Relaxed structures: BiSeBr

One point defect at a time was put into BiSeBr: Bi vacancy; H interstitial. The perfect cell has 24 atoms. Its lattice was held, and the atoms relaxed.

BiSeBr (Pnma), relaxed in PBE+D3(BJ) (Quantum ESPRESSO):
{"group": "Pnma", "cell": {"a": 8.205, "b": 4.104, "c": 10.36}, "sites": [["Bi", "4c", 0.1368, 0.75, 0.1338], ["Br", "4c", 0.0189, 0.75, 0.6831], ["Se", "4c", 0.1831, 0.25, 0.9478]]}

A neutral Bi vacancy in BiSeBr (Pnma), 24-atom cell, relaxed in PBE+D3(BJ) (Quantum ESPRESSO):
23
Lattice="0 -8.2089 0 8.2048 -4.1045 0 0 4.1045 10.3601" pbc="T T T"
Se 1.615 -7.183 0.471
Se 7.811 -7.183 0.457
Bi 7.293 -3.078 1.627
Br 4.229 -9.343 1.902
Br 4.229 -5.023 1.902
Br 0.379 -5.121 3.211
Br 0.379 -1.035 3.211
Bi 3.067 -7.183 3.755
Bi 3.001 -3.078 3.77
Se 5.734 -7.183 4.623
Se 5.638 -3.078 4.664
Se 2.674 -5.182 5.737
Se 2.674 -0.974 5.737
Bi 5.265 -5.152 6.551
Bi 5.265 -1.005 6.551
Br 0.113 -3.078 7.045
Br 8.103 -3.078 7.035
Br 3.99 -3.078 8.465
Br 3.999 1.026 8.646
Bi 1.15 -5.099 8.902
Bi 1.15 -1.058 8.902
Se 6.807 -5.182 9.887
Se 6.807 -0.974 9.887

A neutral H interstitial in BiSeBr (Pnma), 24-atom cell, relaxed in PBE+D3(BJ) (Quantum ESPRESSO):
25
Lattice="0 -8.2089 0 8.2048 -4.1045 0 0 4.1045 10.3601" pbc="T T T"
Se 1.447 -7.242 0.569
Se 1.447 -3.13 0.569
Bi 6.977 -7.265 1.323
Bi 6.977 -3.107 1.323
Br 4.222 -9.29 1.835
Br 4.232 -5.186 1.885
Br 0.087 -5.186 3.226
Br 8.161 -5.186 3.185
Bi 2.944 -7.227 3.748
Bi 2.944 -3.145 3.748
Se 5.536 -7.301 4.667
Se 5.536 -3.071 4.667
H 1.035 -1.081 5.241
Se 2.535 -5.186 5.668
Se 2.475 -1.081 5.673
Bi 5.142 -5.186 6.566
Bi 5.677 -1.081 6.667
Br 8.046 -7.222 7.067
Br 8.046 -3.15 7.067
Br 3.907 -3.112 8.407
Br 3.907 0.949 8.407
Bi 1.203 -5.186 9.035
Bi 1.169 -1.081 8.986
Se 6.71 -5.186 9.727
Se 6.707 -1.081 9.764
